Computed properties of Sr3Au4Al2 (C2/m)

The starting structure is a calculated one from the Alexandria database (agm003339843).

Method
The geometry is from r2SCAN (our DFT code, 500 eV cutoff) under symmetry constraints. Single-point runs followed with the hybrid HSE06 (our DFT code). Values from PBEsol (our DFT code) and the machine-learned potential PET-OMAD-S follow a separate relaxation.

Computing times, on virtual CPUs of a shared AMD EPYC server
Method | k-points | One run
r2SCAN (our DFT code) | 8×8×4 | 2.3 min on 1 CPU
r2SCAN (VASP) | 8×8×4 | not given
PBEsol (our DFT code) | 8×8×4 | 68 s on 1 CPU
r2SCAN+rVV10 (our DFT code) | 8×8×4 | 95 s on 1 CPU
HSE06 (our DFT code) | 8×8×4 | 3 min on 8 CPUs
HISS (our DFT code) | 8×8×4 | 84 s on 8 CPUs
PET-OMAD-S | n/a | under 1 s on 1 CPU
One run is the wall time to compute the 9-atom cell from scratch, at fixed geometry with those k-points, plus any analysis of its bands, orbitals and charges, which differs between methods.

HSE06 tends to make a metal's bands too wide and its moments too large, so a GGA is often nearer to measurement. The density of states is a broadened average over interpolated bands, and can be 20% or more from the value at the Fermi level itself.

Structure
The crystal is monoclinic (C2/m). Its primitive cell in POSCAR format:
Sr3Au4Al2
1.0
5.832 -2.2992 -0.0139
5.832 2.2992 -0.0139
-3.3825 0 8.3876
Al Sr Au
2 3 4
Direct
0.3255 0.3255 0.6581
0.6745 0.6745 0.3419
0 0 0
0.3758 0.3758 0.305
0.6242 0.6242 0.695
0.1103 0.1103 0.4144
0.8897 0.8897 0.5856
0.2794 0.2794 0.9184
0.7206 0.7206 0.0816

Properties
Property | Method and value
Formation energy (eV/atom) | r2SCAN gives −0.736, PBEsol gives −0.666, PET-OMAD-S gives −0.661
Volume per atom (Å³) | r2SCAN gives 24.97, PBEsol gives 24.09, PET-OMAD-S gives 24.03
Bulk modulus (GPa) | PBEsol gives 56, PET-OMAD-S gives 55
Density of states at E_F (states/eV per atom) | r2SCAN gives 0.54, HSE06 gives 0.46, PBEsol gives 0.59
Shear modulus (GPa) | PBEsol gives 18, PET-OMAD-S gives 19
Debye temperature from elasticity (K) | PBEsol gives 171, PET-OMAD-S gives 175

It has no band gap in r2SCAN. It has none in HSE06 or HISS either.

Stability
At 0 K, PBEsol finds no imaginary vibration at the zone centre.